Crystal record: CsCrTa2O7 (Pmc21)

The starting structure is that of CsBiNb2O7 (Pmc21), with Bi replaced by Cr, and Nb replaced by Ta.

Method
VASP relaxed the atoms and the lattice in PBE+U, with PBE PAW potentials (O, Cr_pv, Cs_sv, Ta_pv), a 520 eV cutoff, Gaussian smearing of 0.05 eV, U = 3.7 eV on Cr d and 2×5×4 k-points along the computed cell's own vectors. r2SCAN was run once at that geometry, with no U, from the same starting spins. Its potential for Cr has the 3p shell in the core. The spins are collinear and spin–orbit coupling is left out, so no moment has an orbital part. An atom's moment is the part within a sphere round it, so the atoms' moments needn't add up to the cell's. In a test, such moments on V to Ni lay typically 0.2 to 0.4 μB from measured ordered moments. In a test, a search of spin orders like the one below ended with antiparallel spins for three in four known antiferromagnets, and with parallel ones for seven in eight ferromagnets.

Computing times, on virtual CPUs of a shared Intel Xeon server
Method | k-points | Work | Runs | Total CPU time
PBE+U (VASP) | 2×5×4 | 1 cell of 22 atoms, relaxed | 4 | 84 min
r2SCAN (VASP) | 2×5×4 | 1 cell of 22 atoms, fixed geometry | 1 | 54 min
A total includes any relaxation, mostly from another method's geometry, and further runs for band edges, spin states, other properties or references, whose cells and meshes can differ.

A machine-learned potential finds that the relaxed structure, once disturbed, distorts and gains about 27 meV per atom or more. The PBE+U formation energy is against the pure elements, each relaxed by the same method but with no U on Cr. It includes the fitted corrections of Wang et al. (2021) that the Materials Project uses: −0.687 eV for each O and −1.999 eV for each Cr. In a test on known compounds, such values lay typically 0.05 eV per atom from measured enthalpies, and over 0.18 in one case of ten. It doesn't show whether the crystal is stable against other compounds.

Structure
The crystal is orthorhombic, Pmc21 (No. 26), with a = 11.375 Å, b = 5.207 Å, c = 5.435 Å. These and the sites are of the conventional cell, and the computed one has 22 atoms.

Element | Site | Position | Spin moment in PBE+U (μB) | Spin moment in r2SCAN (μB)
O | 4c | 0.1789, 0.4119, 0.1017 | −0.02 | −0.01
O | 4c | 0.1243, 0.0564, 0.4687 | 0.01 | 0.02
O | 4c | 0.3459, 0.2023, 0.7379 | 0.00 | 0.00
O | 2a | 0, 0.6244, 0.3202 | −0.08 | −0.06
Cr | 2a | 0, 0.2887, 0.1679 | 3.02 | 2.95
Cs | 2b | 1/2, 0.2607, 0.2364 | 0.00 | 0.00
Ta | 4c | 0.1895, 0.2448, 0.7579 | 0.01 | 0.01

Results
Property | Method and value
Net spin moment of the 22-atom cell | PBE+U gives 6.00 μB, r2SCAN gives 6.00 μB
Formation energy | PBE+U gives −2.861 eV/atom
Volume | PBE+U gives 14.63 Å³ per atom

In PBE+U the state given has parallel spins, and a gap at the computed k-points. Its spins started with sizes of 4 μB on Cr. The crystal was first relaxed from a start with parallel spins, and one other pattern of signs was then tried at that geometry. The first state is the one given. The other had antiparallel spins that cancel, and lay 40 meV per atom of Cr above it. An order that wasn't tried may lie lower. The relaxation kept the symmetry of the atoms and their starting spins. Any distortions of under 0.02 Å were then averaged out.